Relaxed structures: V8AlGe2

Films of V8AlGe2 were cut with (001), (100) or (110) faces. Each has the bulk's composition, and bare surfaces. Indices refer to the conventional cell of the ordered crystal (C2/m). The in-plane lattice was held at the bulk's, and all atoms relaxed.

The (001) surface of V8AlGe2 (C2/m), 11.2 Å film, spin-polarized, relaxed in PBEsol:
22
Lattice="6.541 0.0002 0 -1.3606 3.9934 0 0 0 23.7078" pbc="T T F"
V 2.904 0.989 6.623
Ge 5.312 1.81 7.124
V 1.118 2.609 7.695
V 3.349 3.37 7.925
V 0.511 0.174 8.35
Al 2.974 1.013 9.098
V 5.438 1.853 9.686
V 1.172 2.628 10.13
V 3.485 3.416 10.529
Ge 0.668 0.228 10.963
V 3.27 1.114 11.617
V 5.693 1.94 12.091
Ge 1.753 2.826 12.745
V 4.117 3.631 13.178
V 1.249 0.426 13.578
V 3.525 1.201 14.022
Al -0.553 2.04 14.61
V 1.911 2.879 15.358
V 4.253 3.678 15.782
V 1.303 0.444 16.013
Ge 3.65 1.244 16.584
V -0.483 2.064 17.085

The (100) surface of V8AlGe2 (C2/m), 10.8 Å film, relaxed in PBEsol:
22
Lattice="4.2188 0 0 0 6.4367 0 0 0 23.0255" pbc="T T F"
Ge 0 5.889 6.542
V 2.109 1.155 7.025
V 0 3.422 7.295
V 2.109 5.454 7.807
V 0 1.132 8.447
Al 2.109 3.081 8.783
V 0 4.883 9.187
V 2.109 0.701 9.797
V 0 2.688 10.392
V 2.109 4.842 10.764
Ge 0 0.124 11.112
Ge 2.109 2.546 11.914
V 0 4.264 12.262
V 2.109 6.418 12.634
V 0 1.969 13.228
V 2.109 4.223 13.839
Al 0 6.025 14.243
V 2.109 1.537 14.578
V 0 3.652 15.219
V 2.109 5.684 15.73
V 0 1.514 16
Ge 2.109 3.217 16.483

The (100) surface of V8AlGe2 (C2/m), 10.8 Å film, relaxed in r2SCAN:
22
Lattice="4.2501 0 0 0 6.4611 0 0 0 23.0255" pbc="T T F"
Ge 0 5.92 6.517
V 2.125 1.15 6.972
V 0 3.448 7.268
V 2.125 5.488 7.789
V 0 1.146 8.421
Al 2.125 3.087 8.751
V 0 4.898 9.173
V 2.125 0.7 9.795
V 0 2.701 10.377
V 2.125 4.857 10.752
Ge 0 0.118 11.103
Ge 2.125 2.561 11.922
V 0 4.284 12.274
V 2.125 6.439 12.648
V 0 1.979 13.23
V 2.125 4.243 13.853
Al 0 6.053 14.275
V 2.125 1.534 14.605
V 0 3.652 15.237
V 2.125 5.693 15.758
V 0 1.529 16.053
Ge 2.125 3.221 16.508

The (110) surface of V8AlGe2 (C2/m), 7.9 Å film, relaxed in PBEsol:
22
Lattice="6.4367 0.0001 0 -3.0352 5.7942 0 0 0 20.5945" pbc="T T F"
V 1.864 0.343 6.845
Ge 0.439 4.169 7.128
V 2.833 5.128 7.197
V 4.444 3.481 7.714
V 2.32 2.524 8.044
Al -0.04 1.648 8.25
V 4.018 0.599 8.475
V -1.302 5.515 9.019
Ge 2.846 4.425 9.623
V 0.348 3.724 9.779
V 4.525 2.614 10.109
V 1.912 1.995 10.486
V -0.348 0.885 10.815
Ge 3.59 0.184 10.972
V -1.733 4.888 11.575
V 2.419 4.01 12.119
Al 0.04 2.961 12.345
V 4.117 2.085 12.551
V 1.993 1.128 12.88
V 0.569 5.275 13.397
Ge 5.998 0.44 13.467
V -1.864 4.265 13.749

The (110) surface of V8AlGe2 (C2/m), 7.9 Å film, relaxed in r2SCAN:
22
Lattice="6.4611 -0.0071 0 -3.0533 5.8404 0 0 0 20.5945" pbc="T T F"
V 1.865 0.345 6.805
Ge 0.417 4.227 7.098
V 2.85 5.141 7.174
V 4.461 3.466 7.683
V 2.293 2.578 8.033
Al -0.048 1.647 8.252
V 4.008 0.623 8.456
V -1.321 5.575 8.996
Ge 2.872 4.446 9.626
V 0.351 3.764 9.76
V 4.544 2.629 10.114
V 1.912 2.006 10.481
V -0.356 0.879 10.834
Ge 3.584 0.19 10.968
V -1.738 4.909 11.598
V 2.448 4.013 12.138
Al 0.043 2.996 12.342
V 4.163 2.058 12.561
V 1.995 1.17 12.911
V 0.553 5.335 13.42
Ge 6.039 0.408 13.497
V -1.87 4.298 13.789
